Relaxed structures: FePtCu2

In FePtCu2, one Pt atom in 8 was replaced by Zn, Pd or Ag. All runs used one cell of 32 atoms, in which the atoms and the lattice relaxed.

Zn substituting for Pt in FePtCu2 (I-4m2), 1 in 8, spin-polarized, relaxed in r2SCAN:
{"group": "I-4m2", "cell": {"a": 7.44, "c": 14.692}, "sites": [["Cu", "2c", 0, 0.5, 0.25], ["Cu", "2d", 0, 0.5, 0.75], ["Cu", "4e", 0, 0, 0.2504], ["Cu", "8g", 0.2478, 0.2478, 0], ["Cu", "8i", 0, 0.2401, 0.1214], ["Cu", "8i", 0, 0.2489, 0.6258], ["Fe", "8i", 0, 0.2525, 0.3759], ["Fe", "8i", 0, 0.2535, 0.8739], ["Pt", "2b", 0, 0, 0.5], ["Pt", "4f", 0, 0.5, 0.5005], ["Pt", "8h", 0.2479, 0.2521, 0.25], ["Zn", "2a", 0, 0, 0]]}

Zn substituting for Pt in FePtCu2 (I-4m2), 1 in 8, spin-polarized, relaxed in PBEsol:
{"group": "I-4m2", "cell": {"a": 7.37, "c": 14.578}, "sites": [["Cu", "2c", 0, 0.5, 0.25], ["Cu", "2d", 0, 0.5, 0.75], ["Cu", "4e", 0, 0, 0.2496], ["Cu", "8g", 0.2477, 0.2477, 0], ["Cu", "8i", 0, 0.2434, 0.1224], ["Cu", "8i", 0, 0.2486, 0.6253], ["Fe", "8i", 0, 0.2513, 0.3759], ["Fe", "8i", 0, 0.2533, 0.8739], ["Pt", "2b", 0, 0, 0.5], ["Pt", "4f", 0, 0.5, 0.5006], ["Pt", "8h", 0.2487, 0.2513, 0.25], ["Zn", "2a", 0, 0, 0]]}

Pd substituting for Pt in FePtCu2 (I-4m2), 1 in 8, spin-polarized, relaxed in r2SCAN:
{"group": "I-4m2", "cell": {"a": 7.518, "c": 14.464}, "sites": [["Cu", "2c", 0, 0.5, 0.25], ["Cu", "2d", 0, 0.5, 0.75], ["Cu", "4e", 0, 0, 0.2494], ["Cu", "8g", 0.2498, 0.2498, 0], ["Cu", "8i", 0, 0.2489, 0.1246], ["Cu", "8i", 0, 0.2495, 0.6252], ["Fe", "8i", 0, 0.2502, 0.3753], ["Fe", "8i", 0, 0.2513, 0.8744], ["Pd", "2a", 0, 0, 0], ["Pt", "2b", 0, 0, 0.5], ["Pt", "4f", 0, 0.5, 0.5], ["Pt", "8h", 0.2495, 0.2505, 0.25]]}

Pd substituting for Pt in FePtCu2 (I-4m2), 1 in 8, spin-polarized, relaxed in PBEsol:
{"group": "I-4m2", "cell": {"a": 7.367, "c": 14.647}, "sites": [["Cu", "2c", 0, 0.5, 0.25], ["Cu", "2d", 0, 0.5, 0.75], ["Cu", "4e", 0, 0, 0.2494], ["Cu", "8g", 0.2497, 0.2497, 0], ["Cu", "8i", 0, 0.2492, 0.1247], ["Cu", "8i", 0, 0.2496, 0.6251], ["Fe", "8i", 0, 0.2502, 0.3752], ["Fe", "8i", 0, 0.2513, 0.8746], ["Pd", "2a", 0, 0, 0], ["Pt", "2b", 0, 0, 0.5], ["Pt", "4f", 0, 0.5, 0.5], ["Pt", "8h", 0.2497, 0.2502, 0.25]]}

Ag substituting for Pt in FePtCu2 (I-4m2), 1 in 8, spin-polarized, relaxed in r2SCAN:
{"group": "I-4m2", "cell": {"a": 7.522, "c": 14.52}, "sites": [["Ag", "2a", 0, 0, 0], ["Cu", "2c", 0, 0.5, 0.25], ["Cu", "2d", 0, 0.5, 0.75], ["Cu", "4e", 0, 0, 0.2486], ["Cu", "8g", 0.2488, 0.2488, 0.5], ["Cu", "8i", 0, 0.2481, 0.6255], ["Cu", "8i", 0, 0.249, 0.125], ["Fe", "8i", 0, 0.2506, 0.3752], ["Fe", "8i", 0, 0.256, 0.8729], ["Pt", "2b", 0, 0, 0.5], ["Pt", "4f", 0, 0.5, 0.5], ["Pt", "8h", 0.2493, 0.2507, 0.25]]}

Ag substituting for Pt in FePtCu2 (I-4m2), 1 in 8, spin-polarized, relaxed in PBEsol:
{"group": "I-4m2", "cell": {"a": 7.384, "c": 14.653}, "sites": [["Ag", "2a", 0, 0, 0], ["Cu", "2c", 0, 0.5, 0.25], ["Cu", "2d", 0, 0.5, 0.75], ["Cu", "4e", 0, 0, 0.2488], ["Cu", "8g", 0.249, 0.249, 0.5], ["Cu", "8i", 0, 0.2482, 0.6253], ["Cu", "8i", 0, 0.2495, 0.1248], ["Fe", "8i", 0, 0.2505, 0.3754], ["Fe", "8i", 0, 0.2561, 0.8729], ["Pt", "2b", 0, 0, 0.5], ["Pt", "4f", 0, 0.5, 0.5003], ["Pt", "8h", 0.2494, 0.2506, 0.25]]}
